Relaxed structures from a DFT study of interstitial Ag in MoSi2 (P6222)

They can include metastable forms and reference structures, such as a clean host or a free molecule. Learned potentials proposed many of the starting structures, and made any amorphous part.

A periodic cell (24 Mo and 48 Si atoms), relaxed in r2SCAN:
72
Lattice="0 -7.9397 -6.5772 0 -7.9397 6.5772 -9.1679 0 -6.5772" pbc="T T T"
Si -8.038 -8.591 -10.961
Mo -8.024 -9.925 -8.772
Si -5.709 -8.592 -8.769
Si -8.047 -7.289 -8.77
Mo -5.732 -5.956 -8.772
Si -8.001 -4.622 -8.769
Si -9.158 -14.579 -6.578
Si -6.882 -13.21 -6.578
Mo -9.165 -11.909 -6.573
Mo -4.581 -11.909 -6.573
Si -6.866 -10.609 -6.578
Si -4.59 -9.24 -6.578
Mo -6.873 -7.94 -6.573
Mo -2.289 -7.94 -6.573
Si -9.158 -6.64 -6.578
Si -4.574 -6.639 -6.578
Si -6.882 -5.27 -6.578
Mo -9.165 -3.97 -6.573
Mo -4.581 -3.97 -6.573
Si -6.866 -2.67 -6.578
Si -5.714 -15.227 -4.385
Mo -8.023 -13.893 -4.388
Si -5.746 -12.561 -4.383
Si -8.006 -11.257 -4.385
Si -3.422 -11.257 -4.385
Mo -5.731 -9.923 -4.388
Mo -1.147 -9.923 -4.388
Si -8.038 -8.591 -4.383
Si -3.454 -8.591 -4.383
Si -5.714 -7.287 -4.385
Si -1.13 -7.287 -4.385
Mo -8.023 -5.953 -4.388
Mo -3.439 -5.953 -4.388
Si -5.746 -4.621 -4.383
Si -1.162 -4.621 -4.383
Si -8.006 -3.317 -4.385
Si -3.422 -3.317 -4.385
Mo -5.731 -1.983 -4.388
Si -3.463 -15.228 -2.192
Mo -1.148 -13.895 -2.195
Si -3.417 -12.562 -2.192
Si -5.755 -11.258 -2.192
Si -1.171 -11.258 -2.192
Mo -8.024 -9.926 -2.194
Mo -3.44 -9.925 -2.195
Si -5.709 -8.592 -2.192
Si -1.125 -8.592 -2.192
Si -8.047 -7.289 -2.192
Si -3.463 -7.289 -2.192
Mo -5.732 -5.956 -2.195
Mo -1.148 -5.956 -2.195
Si -8.001 -4.622 -2.192
Si -3.417 -4.622 -2.192
Si -5.755 -3.319 -2.192
Si -1.171 -3.319 -2.192
Mo -3.44 -1.986 -2.195
Si -2.298 -13.21 -0.001
Si -2.282 -10.609 -0.001
Si -4.59 -9.24 -0.001
Si -0.006 -9.24 -0.001
Mo -6.873 -7.939 0.005
Mo -2.289 -7.94 0.005
Si -4.574 -6.639 -0.001
Si -2.298 -5.27 -0.001
Si -2.282 -2.67 -0.001
Si -0.006 -1.3 -0.001
Mo -1.147 -9.923 2.189
Si -3.454 -8.591 2.194
Si -1.13 -7.287 2.192
Mo -3.439 -5.953 2.189
Si -1.162 -4.621 2.194
Si -1.125 -8.592 4.386

A periodic cell (1 Ag, 24 Mo and 48 Si atoms, charge +1), relaxed in r2SCAN:
73
Lattice="0 -7.9397 -6.5772 0 -7.9397 6.5772 -9.1679 0 -6.5772" pbc="T T T"
Ag -9.148 -7.935 -12.065
Si -7.594 -8.55 -10.639
Si -7.946 -4.6 -8.766
Mo -7.987 -9.939 -8.72
Si -5.67 -8.569 -8.741
Si -8.039 -7.219 -8.702
Mo -5.684 -5.929 -8.746
Si -8.908 -14.214 -6.908
Si -6.77 -13.164 -6.57
Mo -9.149 -11.864 -6.578
Mo -4.567 -11.901 -6.559
Si -6.838 -10.601 -6.566
Si -9.152 -9.22 -6.554
Si -4.594 -9.24 -6.594
Mo -2.375 -7.995 -6.645
Mo -6.862 -7.925 -6.571
Si -9.147 -6.642 -6.553
Si -4.57 -6.644 -6.588
Si -6.853 -5.25 -6.572
Mo -9.152 -4 -6.58
Mo -4.564 -3.963 -6.552
Si -6.861 -2.619 -6.573
Si -5.616 -15.15 -4.402
Si -7.971 -11.258 -4.381
Mo -5.715 -9.912 -4.394
Si -3.516 -8.651 -4.398
Si -8.015 -8.587 -4.409
Si -5.706 -7.27 -4.397
Mo -8.008 -5.936 -4.394
Mo -3.453 -5.942 -4.388
Si -1.116 -4.664 -4.403
Si -5.76 -4.588 -4.389
Si -8.018 -3.259 -4.405
Si -3.374 -3.333 -4.39
Mo -5.683 -1.981 -4.389
Mo -7.915 -13.826 -4.321
Si -5.717 -12.531 -4.345
Si -3.42 -11.272 -4.347
Mo -1.224 -9.976 -4.322
Si -1.536 -7.308 -4.067
Si -7.983 -7.317 -2.267
Si -3.474 -15.228 -2.204
Mo -1.148 -13.871 -2.246
Si -3.413 -12.565 -2.164
Si -1.191 -11.264 -2.188
Si -5.724 -11.238 -2.164
Mo -7.989 -9.932 -2.244
Mo -3.452 -9.935 -2.168
Si -5.664 -8.576 -2.203
Si -3.466 -7.296 -2.166
Mo -5.68 -5.917 -2.228
Si -7.949 -4.584 -2.236
Si -3.423 -4.609 -2.191
Si -5.712 -3.317 -2.191
Si -1.189 -3.341 -2.237
Mo -3.454 -2.006 -2.227
Si -1.098 -8.644 -2.125
Mo -1.148 -5.926 -2.141
Si -0.234 -1.65 -0.334
Mo -6.754 -7.868 -0.069
Si -2.272 -13.244 0.004
Si -2.278 -10.614 0.007
Si -4.561 -9.22 -0.012
Mo -2.269 -7.937 0.007
Si -4.537 -6.622 -0.019
Si -2.294 -5.263 0.011
Si -2.365 -2.701 0.009
Mo -1.127 -9.922 2.184
Si -3.427 -8.593 2.182
Si -1.118 -7.274 2.165
Mo -3.422 -5.951 2.184
Si -1.163 -4.603 2.199
Si -1.155 -8.544 4.306

A periodic cell (1 Ag, 24 Mo and 48 Si atoms, charge -1), relaxed in r2SCAN:
73
Lattice="0 -7.9397 -6.5772 0 -7.9397 6.5772 -9.1679 0 -6.5772" pbc="T T T"
Si -8.057 -8.633 -10.932
Mo -8.103 -6.032 -10.775
Mo -8.086 -9.919 -8.775
Si -5.729 -8.669 -8.739
Si -8.081 -7.36 -8.714
Mo -5.722 -5.997 -8.74
Si -8.007 -4.671 -8.701
Si -6.745 -11.67 -7.631
Si -4.597 -9.317 -6.561
Mo -2.294 -7.988 -6.561
Si -4.564 -6.691 -6.563
Si -6.899 -5.299 -6.583
Mo -4.588 -4.016 -6.558
Si -6.876 -2.731 -6.563
Si -9.13 -14.61 -6.529
Mo -6.872 -7.915 -6.521
Mo -9.15 -4.004 -6.535
Ag -6.773 -13.49 -6.348
Si -7.203 -10.256 -6.142
Si -5.784 -4.714 -4.454
Si -5.736 -15.267 -4.353
Si -3.422 -11.284 -4.361
Mo -1.171 -9.956 -4.359
Si -3.449 -8.631 -4.374
Si -5.679 -7.335 -4.363
Si -1.145 -7.321 -4.373
Mo -8.064 -5.99 -4.392
Mo -3.405 -5.997 -4.393
Si -1.164 -4.68 -4.351
Si -3.372 -3.369 -4.399
Si -8.002 -3.332 -4.354
Mo -5.702 -2.023 -4.396
Si -5.727 -12.558 -4.324
Si -8.082 -11.382 -4.268
Mo -5.717 -9.899 -4.285
Si -8.085 -8.583 -4.297
Si -5.235 -3.454 -2.534
Mo -5.694 -6.028 -2.27
Si -8.243 -4.747 -2.318
Si -3.487 -15.284 -2.17
Mo -1.168 -13.936 -2.154
Si -3.428 -12.606 -2.171
Si -5.773 -11.302 -2.157
Si -1.225 -11.269 -2.176
Mo -8.056 -9.99 -2.175
Mo -3.439 -9.966 -2.166
Si -5.702 -8.62 -2.159
Si -1.161 -8.615 -2.193
Si -3.474 -7.337 -2.188
Si -1.156 -3.351 -2.158
Mo -3.374 -1.991 -2.199
Si -8.017 -7.322 -2.133
Mo -1.176 -6.013 -2.131
Si -3.311 -4.764 -2.122
Si -2.304 -13.229 0.025
Mo -0.081 -11.887 0.018
Si -2.298 -10.645 0.017
Si -4.588 -9.293 0.012
Si -0.131 -9.23 0
Mo -6.887 -8.147 0.02
Mo -2.314 -7.977 0.035
Si -4.56 -6.703 0.004
Si -0.009 -6.671 0.028
Mo -4.432 -3.979 0.02
Si -2.264 -2.698 0.029
Si -0.008 -1.356 0.034
Si -2.284 -5.3 0.055
Mo -1.169 -9.942 2.225
Si -3.462 -8.606 2.206
Si -1.167 -7.325 2.224
Mo -3.421 -5.999 2.227
Si -1.177 -4.652 2.212
Si -1.1 -8.619 4.416

A periodic cell (1 Ag, 24 Mo and 48 Si atoms, charge -1, atomic moments summing to 1.7 μB), relaxed in r2SCAN:
73
Lattice="0 -7.9397 -6.5772 0 -7.9397 6.5772 -9.1679 0 -6.5772" pbc="T T T"
Ag -9.135 -7.94 -12.055
Si -7.576 -8.566 -10.628
Si -7.947 -4.594 -8.755
Mo -8.001 -9.925 -8.68
Si -5.68 -8.572 -8.749
Si -8.05 -7.227 -8.699
Mo -5.687 -5.932 -8.745
Si -8.923 -14.211 -6.902
Mo -2.385 -7.988 -6.653
Si -6.77 -13.183 -6.562
Mo -9.152 -11.866 -6.561
Mo -4.567 -11.899 -6.562
Si -6.839 -10.607 -6.561
Si -4.595 -9.237 -6.599
Mo -6.869 -7.926 -6.563
Si -4.576 -6.649 -6.594
Si -6.854 -5.25 -6.571
Mo -9.145 -4.001 -6.572
Si -6.858 -2.614 -6.583
Si -9.16 -9.213 -6.547
Si -9.146 -6.646 -6.549
Si -5.625 -15.152 -4.418
Si -7.97 -11.264 -4.378
Mo -5.706 -9.916 -4.397
Si -8.019 -8.587 -4.405
Si -3.51 -8.646 -4.408
Si -5.706 -7.275 -4.399
Mo -8.004 -5.937 -4.398
Mo -3.468 -5.948 -4.414
Si -1.118 -4.665 -4.391
Si -5.758 -4.575 -4.398
Si -8.012 -3.253 -4.393
Si -3.375 -3.342 -4.399
Mo -5.648 -1.968 -4.433
Mo -7.919 -13.807 -4.295
Si -5.719 -12.535 -4.345
Si -3.418 -11.269 -4.347
Mo -1.219 -9.992 -4.309
Si -1.537 -7.295 -4.07
Mo -1.147 -13.872 -2.261
Mo -7.994 -9.941 -2.258
Si -7.997 -7.318 -2.262
Si -3.473 -15.22 -2.206
Si -3.407 -12.567 -2.17
Si -1.189 -11.269 -2.176
Si -5.73 -11.242 -2.167
Mo -3.448 -9.935 -2.171
Si -5.664 -8.584 -2.205
Si -3.457 -7.293 -2.17
Mo -5.676 -5.911 -2.232
Si -7.95 -4.583 -2.225
Si -3.427 -4.611 -2.193
Si -5.716 -3.306 -2.197
Si -1.188 -3.34 -2.229
Mo -3.459 -2.009 -2.229
Si -1.097 -8.637 -2.126
Mo -1.157 -5.933 -2.115
Si -0.225 -1.655 -0.332
Mo -6.736 -7.878 -0.088
Si -2.27 -13.25 -0.005
Mo -4.562 -11.908 0.015
Si -2.277 -10.616 0.007
Si -4.551 -9.217 -0.021
Mo -2.263 -7.936 0.013
Si -4.538 -6.626 -0.026
Si -2.296 -5.257 0.016
Si -2.366 -2.689 0.016
Mo -1.136 -9.923 2.178
Si -3.428 -8.582 2.178
Si -1.117 -7.274 2.169
Mo -3.433 -5.943 2.176
Si -1.161 -4.597 2.2
Si -1.145 -8.544 4.309

A periodic cell (1 Ag, 24 Mo and 48 Si atoms, atomic moments summing to 0.9 μB), relaxed in r2SCAN:
73
Lattice="0 -7.9397 -6.5772 0 -7.9397 6.5772 -9.1679 0 -6.5772" pbc="T T T"
Ag -9.148 -7.93 -12.076
Si -7.601 -8.551 -10.639
Si -7.948 -4.594 -8.759
Mo -7.983 -9.938 -8.713
Si -5.67 -8.565 -8.744
Si -8.039 -7.214 -8.7
Mo -5.687 -5.926 -8.746
Si -8.915 -14.197 -6.912
Si -6.768 -13.171 -6.566
Mo -4.567 -11.899 -6.56
Mo -9.137 -11.849 -6.557
Si -6.834 -10.601 -6.563
Si -4.593 -9.235 -6.598
Mo -2.39 -7.985 -6.65
Mo -6.866 -7.928 -6.567
Si -4.569 -6.644 -6.592
Si -6.855 -5.252 -6.572
Mo -9.16 -4.01 -6.564
Mo -4.564 -3.963 -6.551
Si -6.861 -2.614 -6.579
Si -9.151 -9.213 -6.549
Si -9.149 -6.648 -6.548
Si -5.629 -15.144 -4.412
Si -7.967 -11.258 -4.381
Mo -5.7 -9.914 -4.394
Si -3.506 -8.658 -4.409
Si -8.012 -8.589 -4.405
Si -5.701 -7.273 -4.397
Mo -7.997 -5.941 -4.394
Mo -3.449 -5.943 -4.389
Si -1.119 -4.661 -4.399
Si -5.759 -4.589 -4.391
Si -8.014 -3.262 -4.401
Si -3.374 -3.333 -4.392
Mo -5.684 -1.98 -4.391
Mo -7.925 -13.816 -4.309
Si -5.718 -12.534 -4.343
Si -3.418 -11.27 -4.345
Mo -1.212 -9.986 -4.315
Si -1.53 -7.31 -4.066
Mo -1.143 -13.875 -2.273
Mo -7.992 -9.935 -2.264
Si -7.997 -7.32 -2.265
Si -3.472 -15.221 -2.205
Si -3.406 -12.566 -2.167
Si -1.188 -11.271 -2.181
Si -5.728 -11.239 -2.166
Mo -3.45 -9.939 -2.17
Si -5.665 -8.583 -2.204
Si -3.466 -7.3 -2.168
Mo -5.679 -5.916 -2.232
Si -7.952 -4.589 -2.23
Si -3.424 -4.608 -2.189
Si -5.714 -3.317 -2.189
Si -1.187 -3.337 -2.233
Mo -3.459 -2.008 -2.232
Si -1.1 -8.65 -2.123
Mo -1.155 -5.928 -2.135
Si -0.225 -1.663 -0.334
Mo -6.742 -7.877 -0.076
Si -2.269 -13.25 -0.004
Si -2.274 -10.612 0.007
Si -4.56 -9.219 -0.015
Mo -2.265 -7.934 0.01
Si -4.54 -6.626 -0.023
Si -2.298 -5.26 0.015
Si -2.367 -2.693 0.012
Mo -1.137 -9.918 2.185
Si -3.433 -8.587 2.182
Si -1.122 -7.274 2.17
Mo -3.44 -5.949 2.181
Si -1.165 -4.603 2.196
Si -1.143 -8.545 4.311

A periodic cell (1 Ag, 24 Mo and 48 Si atoms, atomic moments summing to 0.8 μB), relaxed in r2SCAN:
73
Lattice="0 -7.9397 -6.5772 0 -7.9397 6.5772 -9.1679 0 -6.5772" pbc="T T T"
Si -8.047 -8.658 -11.014
Si -7.625 -7.296 -9.088
Mo -7.916 -10.021 -8.835
Si -8.031 -4.694 -8.758
Si -5.631 -8.662 -8.75
Mo -5.679 -5.974 -8.749
Si -9.152 -14.608 -6.605
Si -6.865 -13.222 -6.598
Mo -9.164 -11.951 -6.561
Si -6.76 -10.654 -6.604
Si -4.561 -9.257 -6.564
Mo -2.281 -7.943 -6.582
Si -4.558 -6.662 -6.568
Si -6.884 -5.33 -6.578
Mo -9.159 -3.968 -6.561
Mo -4.577 -3.984 -6.581
Si -6.854 -2.703 -6.582
Mo -6.769 -8.004 -6.494
Si -8.901 -9.61 -6.229
Mo -8.003 -13.898 -4.476
Mo -1.161 -9.957 -4.475
Si -1.107 -7.25 -4.454
Si -5.698 -15.261 -4.405
Si -5.72 -12.569 -4.38
Si -3.439 -11.283 -4.382
Mo -5.693 -9.966 -4.364
Si -3.466 -8.594 -4.412
Si -5.677 -7.304 -4.371
Mo -3.459 -5.953 -4.409
Si -5.729 -4.649 -4.403
Si -1.194 -4.625 -4.388
Si -7.967 -3.347 -4.389
Si -3.428 -3.323 -4.405
Mo -5.702 -2.019 -4.408
Si -7.962 -11.308 -4.343
Si -7.976 -8.569 -4.299
Mo -8.003 -5.956 -4.33
Si -1.568 -8.589 -2.536
Mo -1.237 -5.903 -2.257
Si -3.45 -15.234 -2.179
Mo -1.134 -13.899 -2.185
Si -3.377 -12.549 -2.185
Si -5.782 -11.303 -2.184
Si -1.128 -11.212 -2.179
Mo -8.027 -9.953 -2.183
Mo -3.486 -9.942 -2.175
Si -5.715 -8.622 -2.176
Si -8.043 -7.302 -2.161
Si -3.543 -7.247 -2.166
Mo -5.726 -5.978 -2.184
Si -7.979 -4.625 -2.194
Si -3.422 -4.618 -2.223
Si -5.734 -3.359 -2.229
Si -1.184 -3.348 -2.194
Mo -3.436 -1.999 -2.184
Ag -0.01 -7.981 -1.106
Si -2.302 -13.207 -0.008
Si -2.267 -10.578 -0.003
Si -4.599 -9.249 0.012
Mo -6.878 -7.966 -0.001
Si -4.6 -6.651 0.022
Si -2.384 -5.268 -0.015
Mo -4.578 -3.988 -0.007
Si -2.292 -2.694 -0.019
Si -0.006 -1.304 -0.024
Mo -2.401 -7.905 0.083
Si -0.211 -6.318 0.322
Mo -1.157 -9.956 2.247
Si -3.482 -8.608 2.21
Mo -3.469 -5.943 2.219
Si -1.198 -4.605 2.234
Si -1.181 -7.333 2.263
Si -1.119 -8.607 4.413

A periodic cell (1 Ag, 24 Mo and 48 Si atoms, atomic moments summing to 0.8 μB), relaxed in r2SCAN:
73
Lattice="0 -7.9397 -6.5772 0 -7.9397 6.5772 -9.1679 0 -6.5772" pbc="T T T"
Si -7.953 -8.583 -10.986
Si -4.823 -7.9 -9.875
Mo -8.018 -9.943 -8.774
Si -7.944 -7.272 -8.799
Mo -5.697 -5.874 -8.761
Si -7.951 -4.6 -8.783
Si -5.83 -9.084 -8.409
Si -6.849 -13.173 -6.663
Si -9.119 -14.56 -6.623
Mo -9.113 -11.922 -6.629
Si -6.835 -10.645 -6.553
Si -9.135 -9.224 -6.609
Mo -2.228 -7.919 -6.555
Si -9.104 -6.627 -6.622
Si -4.553 -6.601 -6.58
Si -6.846 -5.252 -6.598
Mo -9.122 -3.96 -6.596
Si -6.831 -2.668 -6.598
Si -9.127 -1.283 -6.603
Si -4.465 -9.239 -6.498
Mo -6.838 -7.934 -6.545
Si -5.813 -14.729 -4.82
Mo -8.001 -13.854 -4.443
Si -5.679 -12.416 -4.364
Si -7.968 -11.25 -4.394
Si -3.354 -11.235 -4.412
Mo -5.672 -9.903 -4.407
Mo -1.086 -9.911 -4.41
Si -7.993 -8.593 -4.405
Si -3.378 -8.568 -4.376
Si -5.657 -7.282 -4.4
Si -1.051 -7.274 -4.414
Mo -7.99 -5.949 -4.411
Mo -3.388 -5.949 -4.412
Si -5.715 -4.629 -4.435
Si -1.109 -4.603 -4.416
Si -7.974 -3.319 -4.421
Si -3.361 -3.332 -4.397
Mo -5.779 -2.073 -4.403
Si -3.402 -7.28 -2.268
Mo -1.052 -5.919 -2.255
Si -5.692 -3.458 -2.252
Mo -1.1 -13.882 -2.236
Si -3.378 -12.492 -2.208
Si -1.146 -11.251 -2.213
Si -5.711 -11.221 -2.177
Mo -7.962 -9.915 -2.204
Mo -3.4 -9.914 -2.225
Si -5.656 -8.579 -2.221
Si -1.024 -8.557 -2.25
Si -8.022 -7.289 -2.241
Mo -5.68 -5.96 -2.242
Si -7.966 -4.62 -2.246
Si -3.336 -4.613 -2.216
Si -1.102 -3.322 -2.216
Mo -3.397 -2.028 -2.118
Si -3.227 -15.024 -2.028
Mo -2.177 -7.87 -0.188
Si -4.588 -9.23 -0.055
Mo -6.874 -7.908 -0.082
Si -4.424 -6.614 -0.134
Si -2.246 -13.175 -0.009
Mo -4.532 -11.907 -0.01
Si -2.229 -10.577 -0.028
Si -2.225 -5.26 -0.045
Mo -4.54 -3.97 -0.02
Si -2.215 -2.686 -0.017
Ag -3.247 -8.765 1.98
Si -1.101 -7.307 2.139
Mo -0.963 -9.995 2.167
Mo -3.404 -5.855 2.159
Si -1.117 -4.599 2.156
Si -1.088 -8.607 4.35

A periodic cell (1 Ag, 24 Mo and 48 Si atoms, charge -1), relaxed in r2SCAN:
73
Lattice="0 -7.9397 -6.5772 0 -7.9397 6.5772 -9.1679 0 -6.5772" pbc="T T T"
Si -8.077 -8.573 -10.983
Si -6.122 -8.565 -9.093
Mo -8.056 -9.931 -8.779
Mo -5.827 -5.904 -8.818
Si -8.02 -4.608 -8.809
Si -8.117 -7.238 -8.745
Ag -4.592 -8.015 -7.608
Si -6.875 -13.183 -6.591
Si -6.835 -10.574 -6.555
Si -6.99 -5.238 -6.588
Mo -4.591 -3.938 -6.557
Si -6.902 -2.67 -6.58
Mo -2.196 -7.986 -6.479
Mo -6.993 -7.895 -6.485
Si -4.827 -6.293 -6.25
Si -4.481 -9.722 -6.178
Si -5.72 -15.137 -4.451
Mo -8.043 -13.876 -4.416
Si -5.751 -12.495 -4.408
Si -8.009 -11.228 -4.394
Si -3.49 -11.246 -4.378
Mo -1.136 -9.953 -4.357
Si -1.112 -7.294 -4.37
Mo -8.077 -5.92 -4.364
Si -1.144 -4.63 -4.406
Si -8.053 -3.326 -4.38
Si -3.382 -3.336 -4.396
Mo -5.756 -2.001 -4.444
Si -8.086 -8.576 -4.341
Si -3.469 -8.566 -4.319
Si -5.771 -7.31 -4.297
Mo -3.42 -5.929 -4.335
Si -5.796 -4.597 -4.343
Mo -5.779 -9.837 -4.178
Si -3.087 -15.245 -2.499
Mo -3.33 -2.045 -2.29
Mo -1.141 -13.889 -2.199
Si -3.454 -12.587 -2.179
Si -5.799 -11.266 -2.162
Si -1.219 -11.278 -2.191
Mo -8.083 -9.932 -2.15
Mo -3.443 -9.922 -2.154
Si -1.144 -8.609 -2.177
Si -8.053 -7.274 -2.174
Si -3.467 -7.286 -2.173
Mo -5.776 -5.963 -2.209
Mo -1.125 -5.972 -2.202
Si -7.985 -4.602 -2.187
Si -3.366 -4.627 -2.23
Si -5.738 -3.277 -2.199
Si -1.149 -3.33 -2.221
Si -5.736 -8.548 -2.127
Mo -4.495 -4.078 -0.172
Si -0.002 -14.593 0.008
Si -2.317 -13.262 -0.005
Mo 0.001 -11.91 -0.019
Si -2.272 -10.629 -0.006
Si -4.606 -9.217 -0.019
Si -0.01 -9.228 0.012
Mo -6.888 -7.929 0.013
Mo -2.3 -7.933 0.011
Si -4.572 -6.654 -0.045
Si -0.028 -6.632 0.018
Si -2.274 -5.276 -0.034
Mo -0.004 -3.982 -0.002
Si -2.25 -2.718 -0.013
Si -0.015 -1.312 0.025
Mo -1.12 -9.942 2.149
Si -3.472 -8.645 2.131
Mo -3.447 -5.913 2.147
Si -1.116 -7.304 2.177
Si -1.177 -4.603 2.181
Si -1.083 -8.653 4.41

A periodic cell (1 Ag, 24 Mo and 48 Si atoms, atomic moments summing to 0.8 μB), relaxed in r2SCAN:
73
Lattice="0 -7.9397 -6.5772 0 -7.9397 6.5772 -9.1679 0 -6.5772" pbc="T T T"
Si -8.056 -8.605 -10.995
Si -6.154 -8.604 -9.114
Mo -8.077 -9.955 -8.762
Si -8.133 -7.259 -8.754
Mo -5.836 -5.911 -8.844
Si -8.014 -4.628 -8.811
Ag -4.588 -7.975 -7.7
Si -9.149 -14.612 -6.577
Si -6.892 -13.218 -6.595
Si -6.859 -10.59 -6.59
Si -6.975 -5.276 -6.605
Mo -9.167 -3.998 -6.595
Mo -4.582 -3.973 -6.571
Si -6.882 -2.704 -6.606
Si -9.15 -1.331 -6.568
Mo -2.188 -8.015 -6.507
Mo -6.989 -7.918 -6.502
Si -4.345 -9.612 -6.251
Si -4.806 -6.325 -6.26
Si -5.699 -15.201 -4.459
Mo -5.751 -2.026 -4.485
Mo -8.052 -13.903 -4.419
Si -5.783 -12.576 -4.398
Si -8.018 -11.274 -4.415
Si -3.385 -11.32 -4.353
Mo -1.116 -9.978 -4.372
Si -8.071 -8.62 -4.376
Si -1.101 -7.316 -4.381
Mo -8.055 -5.958 -4.372
Si -1.151 -4.661 -4.413
Si -5.787 -4.616 -4.354
Si -8.03 -3.355 -4.391
Si -3.387 -3.361 -4.399
Mo -5.748 -9.966 -4.341
Si -3.398 -8.584 -4.315
Si -5.769 -7.345 -4.322
Mo -3.423 -5.966 -4.338
Si -3.026 -15.269 -2.534
Mo -3.336 -2.093 -2.271
Mo -1.099 -13.925 -2.181
Si -3.456 -12.651 -2.189
Si -5.775 -11.299 -2.204
Si -1.207 -11.315 -2.194
Mo -3.451 -9.965 -2.195
Mo -8.029 -9.949 -2.19
Si -5.71 -8.618 -2.175
Si -1.139 -8.633 -2.187
Si -8.04 -7.305 -2.188
Si -3.467 -7.316 -2.173
Mo -5.728 -5.971 -2.195
Mo -1.15 -5.988 -2.194
Si -7.97 -4.622 -2.195
Si -3.403 -4.638 -2.202
Si -1.157 -3.37 -2.236
Si -5.72 -3.287 -2.191
Si -2.308 -13.281 -0.011
Mo -0.001 -11.935 -0.013
Si -2.278 -10.654 -0.017
Si -4.598 -9.254 -0.038
Si -0.021 -9.26 0.002
Mo -6.873 -7.954 -0.013
Mo -2.299 -7.977 -0.012
Si -4.575 -6.678 -0.037
Si -0.022 -6.663 0.01
Si -2.288 -5.291 -0.028
Mo -4.587 -4.016 0.006
Si -2.188 -2.721 -0.032
Si -3.475 -8.673 2.121
Mo -3.426 -5.97 2.093
Mo -1.123 -9.972 2.157
Si -1.118 -7.333 2.16
Si -1.143 -4.641 2.187
Si -1.047 -8.679 4.4

A periodic cell (1 Ag, 24 Mo and 48 Si atoms, charge -1), relaxed in r2SCAN:
73
Lattice="0 -7.9397 -6.5772 0 -7.9397 6.5772 -9.1679 0 -6.5772" pbc="T T T"
Si -7.981 -8.596 -10.878
Mo -8.025 -9.976 -8.761
Mo -5.721 -5.978 -8.752
Si -7.975 -4.612 -8.761
Si -5.701 -8.633 -8.738
Si -8.04 -7.319 -8.735
Si -6.848 -10.63 -6.57
Mo -6.876 -7.98 -6.59
Si -6.871 -5.276 -6.601
Mo -4.579 -3.997 -6.571
Si -6.777 -2.707 -6.564
Si -6.87 -13.266 -6.539
Mo -9.15 -11.906 -6.543
Mo -4.561 -11.875 -6.536
Si -4.592 -9.255 -6.545
Mo -2.371 -7.905 -6.491
Si -4.598 -6.664 -6.54
Si -8.95 -1.631 -6.264
Mo -8.093 -6.008 -4.576
Si -5.722 -12.576 -4.382
Si -7.954 -11.276 -4.379
Si -3.423 -11.25 -4.38
Mo -5.703 -9.937 -4.382
Si -8.058 -8.627 -4.428
Si -3.487 -8.599 -4.352
Si -5.74 -7.275 -4.36
Si -3.45 -3.361 -4.367
Si -5.671 -15.253 -4.346
Mo -7.992 -13.897 -4.311
Mo -1.157 -9.953 -4.327
Si -1.173 -7.346 -4.296
Mo -3.467 -5.955 -4.347
Si -5.746 -4.686 -4.332
Si -1.19 -4.614 -4.329
Si -7.966 -3.399 -4.348
Mo -5.686 -2.053 -4.328
Si -7.528 -7.219 -2.572
Mo -1.238 -13.837 -2.257
Mo -7.921 -10.006 -2.257
Si -3.527 -15.196 -2.159
Si -3.424 -12.56 -2.208
Si -5.736 -11.287 -2.205
Si -1.168 -11.295 -2.189
Mo -3.426 -9.952 -2.169
Si -1.114 -8.628 -2.152
Mo -1.142 -5.967 -2.178
Si -8.002 -4.729 -2.18
Si -3.375 -4.618 -2.157
Si -5.77 -3.397 -2.153
Si -1.133 -3.28 -2.173
Mo -3.458 -2.007 -2.176
Si -5.614 -8.64 -2.138
Si -3.428 -7.316 -2.147
Mo -5.575 -6.011 -2.007
Ag -9.096 -7.906 -1.14
Si -2.383 -13.21 -0.002
Si -2.287 -10.646 -0.007
Si -4.555 -9.289 0.039
Si 0 -9.263 -0.012
Mo -2.274 -7.979 0.016
Si -0.016 -6.687 -0.048
Si -2.3 -5.259 0.007
Mo -0.002 -3.976 0.001
Si -2.268 -2.641 0.012
Mo -6.75 -8.034 0.126
Si -4.524 -6.691 0.06
Si -0.214 -14.256 0.35
Mo -1.167 -9.976 2.132
Si -1.122 -7.269 2.132
Si -3.459 -8.609 2.187
Mo -3.453 -5.956 2.184
Si -1.196 -4.627 2.178
Si -1.521 -8.606 4.078
